WPt2Ge3 (Pmc21)

The starting structure is a calculated one from the Alexandria database (agm002214547).

Structure relaxed by r2SCAN in our DFT code. Also run on that structure: the hybrid HSE06 (our DFT code). Relaxed separately: PBEsol (our DFT code) and the machine-learned potential PET-OMAD-S.

Computing times, on virtual CPUs of a shared Intel Xeon server
Method | k-points | One run
r2SCAN (our DFT code) | 9×4×6 | 3 min on 2 CPUs
r2SCAN (VASP) | 9×4×6 | not given
PBEsol (our DFT code) | 9×4×6 | 1.7 min on 2 CPUs
r2SCAN+SOC (our DFT code) | 9×4×6 | 4.5 min on 4 CPUs
HSE06 (our DFT code) | 9×4×6 | 5.1 min on 8 CPUs
HSE12s (our DFT code) | 9×4×6 | 2.8 min on 8 CPUs
PET-OMAD-S | n/a | under 1 s on 1 CPU
One run is the wall time to compute the 12-atom cell from scratch, at fixed geometry with those k-points, plus any analysis of its bands, orbitals and charges, which differs between methods.

HSE06 tends to make a metal's bands too wide and its moments too large, so a GGA is often nearer to measurement. The density of states is a broadened average over interpolated bands, and can be 20% or more from the value at the Fermi level itself.

Orthorhombic, Pmc21 (No. 26), with a = 3.627 Å, b = 9.375 Å, c = 5.626 Å
Ge 2a (0, 0.621, 0.330), 2b (1/2, 0.064, 0.677), 2b (1/2, 0.277, 0.184)
W 2a (0, 0.105, 0.000)
Pt 2a (0, 0.210, 0.494), 2b (1/2, 0.465, 0.499)

Formation energy (eV/atom): r2SCAN gives −0.265, PBEsol gives −0.325, PET-OMAD-S gives −0.322
Volume per atom (Å³): r2SCAN gives 15.94, PBEsol gives 15.73, PET-OMAD-S gives 15.71
Bulk modulus (GPa): PBEsol gives 193, PET-OMAD-S gives 186
Density of states within 0.4 eV of E_F (states/eV per atom): r2SCAN gives 0.22, HSE06 gives 0.18, PBEsol gives 0.24
Shear modulus (GPa): PBEsol gives 86, PET-OMAD-S gives 78
Debye temperature from elasticity (K): PBEsol gives 330, PET-OMAD-S gives 314
Highest phonon at Γ (cm⁻¹): PBEsol gives 267, PET-OMAD-S gives 269

It has no band gap in r2SCAN, and the states at the Fermi level are mainly W d and Pt d. It has none in HSE06 or HSE12s either.

At 0 K, PBEsol finds no imaginary vibration at the zone centre.